Ta2NbVO8 (C222)

This crystal was built from Nb3VO8 (C222; itself made from NbO2 by substitution) by replacing 66.7% of the Nb by Ta in an ordered pattern.

How was it computed?
VASP relaxed the cell in PBEsol, with PBE PAW potentials (O, V_sv, Nb_sv, Ta_pv), a 520 eV cutoff, Gaussian smearing of 0.1 eV. A copy was also relaxed with the machine-learned potential SevenNet-0.

Computing times, on virtual CPUs of a shared server
Method | k-points | One run
PBEsol (VASP) | 7×7×6 | 3.5 min on 12 CPUs
SevenNet-0 | n/a | under 1 s on 1 CPU
One run is the wall time to compute the 12-atom cell from scratch, at fixed geometry with those k-points, plus any analysis of its bands, orbitals and charges, which differs between methods.

The density of states is a broadened average over interpolated bands, and can be 20% or more from the value at the Fermi level itself. PBEsol often misses the gap of magnetic compounds like this one. The spins were started parallel, and another order may lie lower.

Where are the atoms?
data_Ta2NbVO8
_symmetry_space_group_name_H-M 'C222'
_symmetry_Int_Tables_number 21
_cell_length_a 5.555
_cell_length_b 9.859
_cell_length_c 5.557
_cell_angle_alpha 90
_cell_angle_beta 90
_cell_angle_gamma 90
loop_
_atom_site_label
_atom_site_fract_x
_atom_site_fract_y
_atom_site_fract_z
O1 0.2472 0.0471 0.2465
O2 0 0.2138 0
O3 0 0.2839 0.5
V1 0 0.5 0.5
Nb1 0 0 0
Ta1 0.25 0.25 0.2573

What does the calculation predict?
Property | PBEsol | SevenNet-0
Formation energy (eV/atom) | −2.629 | n/a
Spin moment per atom (μB) | 0.29 | n/a
Volume per atom (Å³) | 12.68 | 13.29
Bulk modulus (GPa) | n/a | 134
Density of states within 0.4 eV of E_F (states/eV per atom) | 0.45 | n/a

It has no band gap in PBEsol, and the states at the Fermi level are mainly Nb d, V d and Ta d.

What is known of its stability?
At 0 K, SevenNet-0 finds no imaginary vibration at the zone centre.